Relaxed structures: Y2C

Films of Y2C with (10-11) faces were cut to different thicknesses. Each has the bulk's composition, and bare surfaces. The in-plane lattice was held at the bulk's, and all atoms relaxed.

The (10-11) surface of Y2C (R-3m), 6.1 Å film, relaxed in r2SCAN (VASP):
6
Lattice="3.6203 0 0 -1.8101 6.2092 0 0 0 17.6225" pbc="T T F"
Y 0 0.917 6.531
C 0 5.904 7.388
Y 1.81 4.224 7.978
Y 1.81 0.436 9.645
C 1.81 4.966 10.235
Y 0 3.743 11.091

The (10-11) surface of Y2C (R-3m), 6.1 Å film, relaxed in PBEsol (GPAW):
6
Lattice="3.5571 0 0 -1.7785 6.1586 0 0 0 17.6225" pbc="T T F"
Y 0 0.871 6.547
C 0 5.812 7.385
Y 1.779 4.165 8.039
Y 1.779 0.457 9.583
C 1.779 4.969 10.237
Y 0 3.751 11.076

The (10-11) surface of Y2C (R-3m), 9.1 Å film, relaxed in r2SCAN (VASP):
9
Lattice="3.6203 0 0 -1.8101 6.2092 0 0 0 20.6632" pbc="T T F"
Y 0 0.912 6.514
C 0 5.882 7.349
Y 1.81 4.258 8.022
Y 1.81 0.508 9.581
C 1.81 5.177 10.332
Y 0 3.636 11.082
Y 1.81 6.095 12.641
C 0 4.471 13.314
Y 1.81 3.231 14.149

The (10-11) surface of Y2C (R-3m), 9.1 Å film, relaxed in PBEsol (GPAW):
9
Lattice="3.5571 0 0 -1.7785 6.1586 0 0 0 20.6632" pbc="T T F"
Y 0 0.916 6.589
C 0 5.817 7.383
Y 1.779 4.224 8.072
Y 1.779 0.51 9.598
C 1.779 5.134 10.332
Y 0 3.6 11.065
Y 1.779 6.045 12.591
C 0 4.451 13.28
Y 1.779 3.194 14.074

The (10-11) surface of Y2C (R-3m), 12.2 Å film, relaxed in r2SCAN (VASP):
12
Lattice="3.6203 0 0 -1.8101 6.2092 0 0 0 23.7038" pbc="T T F"
Y 0 0.912 6.487
C 0 5.885 7.318
Y 1.81 4.264 8.011
Y 1.81 0.525 9.564
C 1.81 5.193 10.294
Y 0 3.68 11.113
Y 1.81 6.156 12.59
C 0 4.644 13.41
Y 1.81 3.102 14.14
Y 0 5.572 15.693
C 1.81 3.951 16.386
Y 0 2.716 17.217

The (10-11) surface of Y2C (R-3m), 12.2 Å film, relaxed in PBEsol (GPAW):
12
Lattice="3.5571 0 0 -1.7785 6.1586 0 0 0 23.7038" pbc="T T F"
Y 0 0.902 6.572
C 0 5.814 7.371
Y 1.779 4.22 8.088
Y 1.779 0.52 9.6
C 1.779 5.151 10.316
Y 0 3.647 11.119
Y 1.779 6.109 12.585
C 0 4.606 13.387
Y 1.779 3.078 14.104
Y 0 5.536 15.615
C 1.779 3.943 16.333
Y 0 2.696 17.132

The (10-11) surface of Y2C (R-3m), 15.2 Å film, relaxed in r2SCAN (VASP):
15
Lattice="3.6203 0 0 -1.8101 6.2092 0 0 0 26.7445" pbc="T T F"
Y 0 0.909 6.457
C 0 5.887 7.287
Y 1.81 4.27 7.992
Y 1.81 0.534 9.538
C 1.81 5.207 10.257
Y 0 3.696 11.095
Y 1.81 6.178 12.586
C 0 4.66 13.372
Y 1.81 3.142 14.159
Y 0 5.624 15.649
C 1.81 4.113 16.488
Y 0 2.577 17.206
Y 1.81 5.05 18.753
C 0 3.433 19.457
Y 1.81 2.202 20.287

The (10-11) surface of Y2C (R-3m), 15.2 Å film, relaxed in PBEsol (GPAW):
15
Lattice="3.5571 0 0 -1.7785 6.1586 0 0 0 26.7445" pbc="T T F"
Y 0 0.893 6.566
C 0 5.811 7.37
Y 1.779 4.218 8.098
Y 1.779 0.525 9.594
C 1.779 5.16 10.31
Y 0 3.664 11.129
Y 1.779 6.123 12.605
C 0 4.622 13.372
Y 1.779 3.121 14.139
Y 0 5.58 15.616
C 1.779 4.084 16.435
Y 0 2.561 17.151
Y 1.779 5.026 18.647
C 0 3.433 19.374
Y 1.779 2.193 20.178
